LaGa2In (Fm-3m)

This crystal was built from LaHg2In (Fm-3m) by replacing Hg by Ga.

How was it computed?
VASP relaxed the cell in PBEsol, with PBE PAW potentials (Ga_d, In_d, La), a 520 eV cutoff, Gaussian smearing of 0.1 eV. A copy was also relaxed with the machine-learned potential PET-OMat-S.

Computing times, on virtual CPUs of a shared server
Method | k-points | One run
PBEsol (VASP) | 9×9×9 | 1.8 min on 1 CPU
PET-OMat-S | n/a | under 1 s on 1 CPU
One run is the wall time to compute the 4-atom cell from scratch, at fixed geometry with those k-points, plus any analysis of its bands, orbitals and charges, which differs between methods.

A machine-learned potential finds that this structure, once disturbed, distorts and gains at least 116 meV per atom. The density of states is a broadened average over interpolated bands, and can be 20% or more from the value at the Fermi level itself. The Fermi velocity is from interpolated bands, which at times puts it 10 to 20% too low.

What does the calculation predict?
Formation energy (eV/atom): PBEsol gives −0.396, PET-OMat-S gives −0.367
Volume per atom (Å³): PBEsol gives 22.59, PET-OMat-S gives 24.05
Bulk modulus (GPa): PBEsol gives 59, PET-OMat-S gives 52
Density of states at E_F (states/eV per atom): PBEsol gives 0.50
Shear modulus (GPa): PBEsol gives 18, PET-OMat-S gives 2
Debye temperature from elasticity (K): PBEsol gives 186, PET-OMat-S gives 62
Highest phonon at Γ (cm⁻¹): PBEsol gives 150, PET-OMat-S gives 134
Mean Fermi velocity (10⁵ m/s): PBEsol gives 8.8

It has no band gap in PBEsol.

What is known of its stability?
At 0 K, PBEsol finds no imaginary vibration at the zone centre, though PET-OMat-S finds it unstable, with imaginary vibration in a supercell of 32 atoms (down to 33i cm⁻¹).

Where are the atoms?
The crystal is cubic (Fm-3m). Its primitive cell in extended XYZ format, in Å:
4
Lattice="0 3.5614 3.5614 3.5614 0 3.5614 3.5614 3.5614 0" pbc="T T T"
In 0 0 0
La 3.561 3.561 3.561
Ga 5.342 5.342 5.342
Ga 1.781 1.781 1.781